Relaxed structures: Sc2In2GaN5

In Sc2In2GaN5 at 20 GPa, every Ga atom was replaced by B or Al. Each began in the structure of Sc2In2GaN5, and the atoms and the lattice relaxed at 20 GPa within its symmetry.

Sc2In2BN5 (R3m), at 20 GPa, relaxed in PBEsol (VASP):
{"group": "R3m", "cell": {"a": 3.048, "c": 36.502}, "sites": [["B", "3a", 0, 0, 0.0024], ["In", "3a", 0, 0, 0.6058], ["In", "3a", 0, 0, 0.7971], ["N", "3a", 0, 0, 0.0934], ["N", "3a", 0, 0, 0.3111], ["N", "3a", 0, 0, 0.5012], ["N", "3a", 0, 0, 0.693], ["N", "3a", 0, 0, 0.902], ["Sc", "3a", 0, 0, 0.2014], ["Sc", "3a", 0, 0, 0.3927]]}

Sc2In2AlN5 (R3m), at 20 GPa, relaxed in PBEsol (VASP):
{"group": "R3m", "cell": {"a": 3.092, "c": 37.369}, "sites": [["Al", "3a", 0, 0, 0.0011], ["In", "3a", 0, 0, 0.6024], ["In", "3a", 0, 0, 0.7987], ["N", "3a", 0, 0, 0.0961], ["N", "3a", 0, 0, 0.3062], ["N", "3a", 0, 0, 0.5015], ["N", "3a", 0, 0, 0.6967], ["N", "3a", 0, 0, 0.8999], ["Sc", "3a", 0, 0, 0.2005], ["Sc", "3a", 0, 0, 0.3968]]}
